Relaxed structures: Ge6SSeTe4

One point defect at a time was put into Ge6SSeTe4: Ge vacancy (next to 2 S, 2 Se and 2 Te); Se-on-Ge antisite (next to 1 S); Se interstitial. The perfect cell has 24 atoms. Its lattice was held, and the atoms relaxed.

Ge6SSeTe4 (Pm), relaxed in r2SCAN:
{"group": "Pm", "cell": {"a": 7.776, "b": 4.074, "c": 10.082, "beta": 93.71}, "sites": [["Ge", "1a", 0.0053, 0, 0.9878], ["Ge", "1a", 0.3423, 0, 0.6664], ["Ge", "1a", 0.6787, 0, 0.3106], ["Ge", "1b", 0.1777, 0.5, 0.3301], ["Ge", "1b", 0.5267, 0.5, 0.0132], ["Ge", "1b", 0.8527, 0.5, 0.6713], ["S", "1b", 0.7667, 0.5, 0.1788], ["Se", "1b", 0.1102, 0.5, 0.8495], ["Te", "1a", 0.3014, 0, 0.1722], ["Te", "1a", 0.6396, 0, 0.8465], ["Te", "1a", 0.9678, 0, 0.5065], ["Te", "1b", 0.4631, 0.5, 0.5091]]}

A neutral Ge vacancy (next to 2 S, 2 Se and 2 Te) in Ge6SSeTe4 (Pm), 24-atom cell, relaxed in r2SCAN:
23
Lattice="0 -8.1477 0 7.7759 -4.0739 -0.0669 -0.5656 4.0739 10.066" pbc="T T T"
Ge 7.596 -4.074 0.287
Te 2.738 -4.074 1.439
Te 2.72 -8.148 1.504
Se 6.634 -10.314 1.62
Se 6.634 -5.981 1.62
Ge 5.077 -4.074 3.061
Ge 0.788 -6.126 3.282
Ge 0.788 -2.022 3.282
Ge 4.938 -8.148 3.355
Te 3.888 -6.106 4.86
Te 3.888 -2.042 4.86
Te -0.061 -4.074 4.965
Te -0.021 0 5.043
Ge 5.934 -6.078 6.651
Ge 5.934 -2.07 6.651
Ge 2.269 0 6.852
Ge 2.388 -4.074 6.954
S 1.49 -2.07 8.206
S 1.49 2.07 8.206
Te 4.98 0 8.325
Te 5.021 -4.074 8.358
Ge 3.154 -2.045 9.868
Ge 3.154 2.045 9.868

A neutral Ge vacancy (next to 2 S, 2 Se and 2 Te) in Ge6SSeTe4 (Pm), 24-atom cell, relaxed in PBEsol:
23
Lattice="0 -8.1215 0 7.2841 -4.0608 0.0885 -0.3291 4.0608 10.0123" pbc="T T T"
Ge 7.257 -4.061 0.325
Te 2.493 -4.061 1.545
Se 6.198 -10.271 1.716
Te 2.577 -8.122 1.663
Se 6.198 -5.972 1.716
Ge 4.882 -4.061 3.122
Ge 0.929 -6.083 3.17
Ge 0.929 -2.039 3.17
Ge 4.826 -8.122 3.505
Te 3.645 -6.103 5.012
Te 0.066 -4.061 5.012
Te 3.645 -2.018 5.012
Te 0.034 0 4.995
Ge 5.793 -6.054 6.682
Ge 5.793 -2.068 6.682
Ge 2.261 0 6.814
Ge 2.355 -4.061 7.027
S 1.384 -2.132 8.262
S 1.384 2.132 8.262
Te 4.808 0 8.408
Te 4.91 -4.061 8.504
Ge 3.146 -6.067 9.819
Ge 3.146 -2.054 9.819

A neutral Se-on-Ge antisite (next to 1 S) in Ge6SSeTe4 (Pm), 24-atom cell, relaxed in r2SCAN:
24
Lattice="0 -8.1477 0 7.7759 -4.0739 -0.0669 -0.5656 4.0739 10.066" pbc="T T T"
Ge 0.065 -4.05 0.062
Ge 0.065 -0.024 0.062
Se 3.719 -2.037 0.401
Se 6.997 -10.185 1.423
Se 6.944 -6.111 1.405
Te 2.727 -8.058 1.59
Te 2.727 -4.164 1.59
Ge 0.957 -6.111 3.275
Ge 1.07 -2.037 3.256
Ge 4.928 -8.174 3.368
Ge 4.928 -4.048 3.368
Te -0.027 -4.046 4.866
Te 3.884 -2.037 4.901
Te -0.027 -0.028 4.866
Te 3.926 -6.111 4.957
Ge 6.008 -6.111 6.741
Ge 6.197 -2.037 6.799
Ge 1.94 -4.22 6.887
Ge 1.94 0.146 6.887
S 0.806 2.037 7.946
S 1.296 -2.037 8.197
Te 5.002 -4.068 8.323
Te 5.002 -0.006 8.323
Ge 3.123 -2.037 9.696

A neutral Se-on-Ge antisite (next to 1 S) in Ge6SSeTe4 (Pm), 24-atom cell, relaxed in PBEsol:
24
Lattice="0 -8.1215 0 7.2841 -4.0608 0.0885 -0.3291 4.0608 10.0123" pbc="T T T"
Ge 0.032 -4.023 0.089
Ge 0.032 -0.038 0.089
Se 3.559 -2.03 0.209
Se 6.408 -10.152 1.633
Te 2.594 -8.058 1.618
Se 6.364 -6.091 1.579
Te 2.594 -4.124 1.618
Ge 0.99 -6.091 3.226
Ge 1.154 -2.03 3.268
Ge 4.807 -8.155 3.431
Ge 4.807 -4.028 3.431
Te 0.051 -4.047 4.904
Te 0.051 -0.014 4.904
Te 3.695 -6.091 4.98
Te 3.65 -2.03 4.97
Ge 5.835 -6.091 6.705
Ge 2.057 -4.116 6.949
Ge 6.044 -2.03 6.875
Ge 2.057 0.055 6.949
S 0.883 2.03 8.037
S 1.281 -2.03 8.265
Te 4.776 -4.09 8.362
Te 4.776 0.029 8.362
Ge 3.2 -2.03 9.755

A neutral Se interstitial in Ge6SSeTe4 (Pm), 24-atom cell, relaxed in r2SCAN:
25
Lattice="0 -8.1477 0 7.7759 -4.0739 -0.0669 -0.5656 4.0739 10.066" pbc="T T T"
Ge 7.64 -4.136 0.129
Ge 7.597 -8.028 0.184
Ge 4.002 -6 0.17
Se 6.811 -10.186 1.421
Te 2.709 -8.134 1.431
Te 2.851 -3.954 1.62
Se 6.55 -6.116 1.714
Ge 0.997 -6.149 3.231
Ge 4.93 -8.159 3.257
Ge 5.028 -4.023 3.343
Ge 0.858 -2.029 3.326
Te 3.898 -6.113 4.804
Te -0.053 -4.166 4.844
Te 3.912 -2.029 4.913
Te 0.008 0.022 4.989
Ge 6.036 -6.127 6.666
Ge 2.14 -4.255 6.703
Ge 6.009 -2.026 6.661
Ge 2.353 0.162 6.717
S 0.531 -3.095 8.048
S 1.542 1.992 8.08
Te 4.978 -4.06 8.287
Te 4.932 0.008 8.263
Se 1.422 -1.231 8.753
Ge 3.248 -6.051 9.846

A neutral Se interstitial in Ge6SSeTe4 (Pm), 24-atom cell, relaxed in PBEsol:
25
Lattice="0 -8.1215 0 7.2841 -4.0608 0.0885 -0.3291 4.0608 10.0123" pbc="T T T"
Ge 3.921 -6.064 0.234
Ge 7.204 -8.019 0.335
Ge 7.208 -4.092 0.254
Te 2.532 -8.132 1.537
Se 6.273 -10.129 1.579
Te 2.603 -3.961 1.675
Se 6.148 -6.061 1.877
Ge 1.069 -6.101 3.189
Ge 4.818 -8.177 3.329
Ge 1.05 -2.01 3.323
Ge 4.865 -4.002 3.399
Te 3.661 -6.102 4.831
Te 0.013 -4.1 4.864
Te 3.64 -2.019 4.988
Te 0.03 0.042 4.958
Ge 5.876 -6.138 6.677
Ge 2.257 -4.28 6.731
Ge 5.836 -2.04 6.688
Ge 2.309 0.192 6.763
S 0.556 -3.029 8.001
S 1.406 2.015 8.154
Te 4.789 -4.037 8.347
Te 4.739 -0.006 8.314
Se 1.508 -1.228 8.835
Ge 3.223 -6.073 9.835
